Computed properties of Nb2TiVSi4 (Pmm2)

The starting structure is that of TiSi (Pmm2), with 1/2 of the Ti replaced by Nb and 1/4 of the Ti replaced by V in one ordered arrangement.

PBEsol: plane-wave DFT (VASP), gave the structure
MACE-MPA-0: machine-learned potential, relaxed for itself
r2SCAN: meta-GGA DFT (Quantum ESPRESSO), at the PBEsol geometry

Computing times, on virtual CPUs of a shared server
Method | k-points | One run
PBEsol (VASP) | 11×5×8 | not given
r2SCAN (Quantum ESPRESSO) | 11×5×8 | 6 min on 16 CPUs
MACE-MPA-0 | n/a | under 1 s on 1 CPU
One run is the wall time to compute the 8-atom cell from scratch, at fixed geometry with those k-points, plus any analysis of its bands, orbitals and charges, which differs between methods.

A machine-learned potential finds that this structure, once disturbed, distorts and gains at least 16 meV per atom. The density of states is a broadened average over interpolated bands, and can be 20% or more from the value at the Fermi level itself.

Property | Method and value
Formation energy (eV/atom) | PBEsol gives −0.438, MACE-MPA-0 gives −0.362
Volume per atom (Å³) | PBEsol gives 14.66, MACE-MPA-0 gives 14.94
Density of states at E_F (states/eV per atom) | PBEsol gives 0.49, r2SCAN gives 0.42

It has no band gap in PBEsol, and the states at the Fermi level are mainly V d and Nb d.

At 0 K, MACE-MPA-0 finds it unstable, with imaginary vibration at the zone centre (down to 64i cm⁻¹).

The crystal is orthorhombic (Pmm2). Its primitive cell in fractional coordinates:
a, b, c = 3.269, 7.797, 4.601 Å; α, β, γ = 90°, 90°, 90°
Si 0 0.7624 0.5942
Si 0 0.2376 0.5942
Si 0.5 0.2439 0.106
Si 0.5 0.7561 0.106
Ti 0 0 0.0044
V 0.5 0 0.4973
Nb 0 0.5 0.0007
Nb 0.5 0.5 0.5032